Relaxed structures: PtSSe

In PtSSe, a fraction x of the Pt atoms was replaced by Zr. Every composition used one cell of 12 atoms with 4 of these sites, and the atoms and the lattice relaxed.

PtSSe (P3m1), relaxed in optB86b-vdW (VASP):
{"group": "P3m1", "cell": {"a": 3.683, "c": 4.923}, "sites": [["Pt", "1a", 0, 0, 0.9991], ["S", "1c", "2/3", "1/3", 0.7564], ["Se", "1b", "1/3", "2/3", 0.2687]]}

PtSSe (P3m1), relaxed in BEEF-vdW (VASP) (doubtful: it relaxed to a cell whose proportions differ from the given one's by over 8%):
{"group": "P3m1", "cell": {"a": 3.674, "c": 5.88}, "sites": [["Pt", "1a", 0, 0, 0.0006], ["S", "1c", "2/3", "1/3", 0.7927], ["Se", "1b", "1/3", "2/3", 0.2309]]}

PtSSe (P3m1), relaxed in HSE06+D3(BJ) (our DFT code) (doubtful: it relaxed to a cell whose proportions differ from the given one's by over 8%):
{"group": "P3m1", "cell": {"a": 3.625, "c": 4.715}, "sites": [["Pt", "1b", "1/3", "2/3", 0.0007], ["S", "1c", "2/3", "1/3", 0.2491], ["Se", "1a", 0, 0, 0.726]]}

PtSSe (P3m1), relaxed in optB88-vdW (CP2K):
{"group": "P3m1", "cell": {"a": 3.693, "c": 5.149}, "sites": [["Pt", "1a", 0, 0, 0.9986], ["S", "1c", "2/3", "1/3", 0.763], ["Se", "1b", "1/3", "2/3", 0.2626]]}

ZrPt3S4Se4 (P3m1), unstable to distortion according to a learned potential, relaxed in r2SCAN+D3(BJ) (our DFT code):
{"group": "P3m1", "cell": {"a": 7.217, "c": 5.661}, "sites": [["Pt", "3d", 0.0019, 0.5009, 0.9931], ["S", "1b", "1/3", "2/3", 0.2067], ["S", "3d", 0.3575, 0.1788, 0.238], ["Se", "1c", "2/3", "1/3", 0.7575], ["Se", "3d", 0.1738, 0.3476, 0.7364], ["Zr", "1a", 0, 0, 0.0366]]}

ZrPt3S4Se4 (P3m1), unstable to distortion according to a learned potential, relaxed in rVV10 (our DFT code):
{"group": "P3m1", "cell": {"a": 7.374, "c": 5.558}, "sites": [["Pt", "3d", 0.0024, 0.5012, 0.0073], ["S", "1b", "1/3", "2/3", 0.786], ["S", "3d", 0.3544, 0.1772, 0.7545], ["Se", "1c", "2/3", "1/3", 0.2517], ["Se", "3d", 0.1726, 0.3453, 0.272], ["Zr", "1a", 0, 0, 0.9574]]}

ZrPt3S4Se4 (P3m1), unstable to distortion according to a learned potential, relaxed in HSE06+D3(BJ) (our DFT code):
{"group": "P3m1", "cell": {"a": 7.148, "c": 5.377}, "sites": [["Pt", "3d", 0.0017, 0.5009, 0.9942], ["S", "1b", "1/3", "2/3", 0.2157], ["S", "3d", 0.3569, 0.1785, 0.2497], ["Se", "1c", "2/3", "1/3", 0.7489], ["Se", "3d", 0.1742, 0.3484, 0.7243], ["Zr", "1a", 0, 0, 0.034]]}

ZrPtS2Se2 (Pm), relaxed in r2SCAN+D3(BJ) (our DFT code):
{"group": "Pm", "cell": {"a": 5.952, "b": 3.674, "c": 6.012, "beta": 90.41}, "sites": [["Pt", "1a", 0.9883, 0, 0.4808], ["S", "1a", 0.271, 0, 0.171], ["S", "1b", 0.1992, 0.5, 0.6391], ["Se", "1a", 0.7493, 0, 0.8238], ["Se", "1b", 0.7244, 0.5, 0.3508], ["Zr", "1b", 0.0194, 0.5, 0.0346]]}

ZrPtS2Se2 (Pm), relaxed in rVV10 (our DFT code):
{"group": "Pm", "cell": {"a": 5.936, "b": 3.732, "c": 6.099, "beta": 90.26}, "sites": [["Pt", "1b", 0.9887, 0.5, 0.4802], ["S", "1a", 0.2028, 0, 0.6416], ["S", "1b", 0.2776, 0.5, 0.165], ["Se", "1a", 0.7174, 0, 0.3497], ["Se", "1b", 0.7443, 0.5, 0.8269], ["Zr", "1a", 0.0207, 0, 0.0367]]}

ZrPtS2Se2 (Pm), relaxed in optB86b-vdW (VASP):
{"group": "Pm", "cell": {"a": 5.917, "b": 3.68, "c": 5.972, "beta": 90.62}, "sites": [["Pt", "1b", 0.9893, 0.5, 0.4765], ["S", "1a", 0.2011, 0, 0.6406], ["S", "1b", 0.2798, 0.5, 0.1671], ["Se", "1a", 0.7158, 0, 0.3505], ["Se", "1b", 0.7464, 0.5, 0.825], ["Zr", "1a", 0.0192, 0, 0.0404]]}

ZrPtS2Se2 (Pm), relaxed in BEEF-vdW (VASP):
{"group": "Pm", "cell": {"a": 6.083, "b": 3.711, "c": 6.435, "beta": 90.63}, "sites": [["Pt", "1b", 0.4802, 0.5, 0.0126], ["S", "1a", 0.636, 0, 0.8162], ["S", "1b", 0.1644, 0.5, 0.7462], ["Se", "1a", 0.3518, 0, 0.2609], ["Se", "1b", 0.8305, 0.5, 0.233], ["Zr", "1a", 0.0371, 0, 0.9794]]}

ZrPtS2Se2 (Pm), relaxed in r2SCAN+rVV10 (our DFT code):
{"group": "Pm", "cell": {"a": 5.979, "b": 3.676, "c": 6.015, "beta": 90.4}, "sites": [["Pt", "1b", 0.9882, 0.5, 0.4806], ["S", "1a", 0.1984, 0, 0.6388], ["S", "1b", 0.2702, 0.5, 0.1712], ["Se", "1a", 0.7252, 0, 0.3509], ["Se", "1b", 0.7503, 0.5, 0.8237], ["Zr", "1a", 0.0193, 0, 0.0348]]}

ZrPtS2Se2 (Pm), relaxed in HSE06+D3(BJ) (our DFT code):
{"group": "Pm", "cell": {"a": 5.714, "b": 3.633, "c": 5.907, "beta": 91.17}, "sites": [["Pt", "1b", 0.9903, 0.5, 0.4803], ["S", "1a", 0.2084, 0, 0.6422], ["S", "1b", 0.2824, 0.5, 0.172], ["Se", "1a", 0.7149, 0, 0.3504], ["Se", "1b", 0.7376, 0.5, 0.8198], ["Zr", "1a", 0.0179, 0, 0.0354]]}

ZrPtS2Se2 (Pm), relaxed in optB88-vdW (CP2K):
{"group": "Pm", "cell": {"a": 5.994, "b": 3.701, "c": 6.043, "beta": 90.39}, "sites": [["Pt", "1a", 0.9903, 0, 0.4791], ["S", "1a", 0.2731, 0, 0.1656], ["S", "1b", 0.2016, 0.5, 0.642], ["Se", "1a", 0.7479, 0, 0.8268], ["Se", "1b", 0.7196, 0.5, 0.3491], ["Zr", "1b", 0.0191, 0.5, 0.0374]]}

Zr3PtS4Se4 (P3m1), relaxed in rVV10 (our DFT code):
{"group": "P3m1", "cell": {"a": 7.411, "c": 5.972}, "sites": [["Pt", "1c", "2/3", "1/3", 0.9838], ["S", "1a", 0, 0, 0.2541], ["S", "3d", 0.5084, 0.0167, 0.2351], ["Se", "1b", "1/3", "2/3", 0.7297], ["Se", "3d", 0.341, 0.1705, 0.7289], ["Zr", "3d", 0.1681, 0.3363, 0.0145]]}

Zr3PtS4Se4 (P3m1), relaxed in HSE06+D3(BJ) (our DFT code):
{"group": "P3m1", "cell": {"a": 7.217, "c": 5.762}, "sites": [["Pt", "1c", "2/3", "1/3", 0.9878], ["S", "1a", 0, 0, 0.2609], ["S", "3d", 0.5095, 0.0191, 0.2407], ["Se", "1b", "1/3", "2/3", 0.7217], ["Se", "3d", 0.3449, 0.1725, 0.7255], ["Zr", "3d", 0.1677, 0.3354, 0.0114]]}

ZrSSe (P3m1), relaxed in BEEF-vdW (VASP):
{"group": "P3m1", "cell": {"a": 3.754, "c": 6.478}, "sites": [["S", "1c", "2/3", "1/3", 0.2194], ["Se", "1b", "1/3", "2/3", 0.7513], ["Zr", "1a", 0, 0, 0.0051]]}

ZrSSe (P3m1), relaxed in HSE06+D3(BJ) (our DFT code):
{"group": "P3m1", "cell": {"a": 3.673, "c": 5.797}, "sites": [["S", "1c", "2/3", "1/3", 0.2457], ["Se", "1b", "1/3", "2/3", 0.7253], ["Zr", "1a", 0, 0, 0.0048]]}

ZrSSe (P3m1), relaxed in optB88-vdW (CP2K):
{"group": "P3m1", "cell": {"a": 3.73, "c": 6.035}, "sites": [["S", "1b", "1/3", "2/3", 0.237], ["Se", "1a", 0, 0, 0.733], ["Zr", "1c", "2/3", "1/3", 0.0058]]}
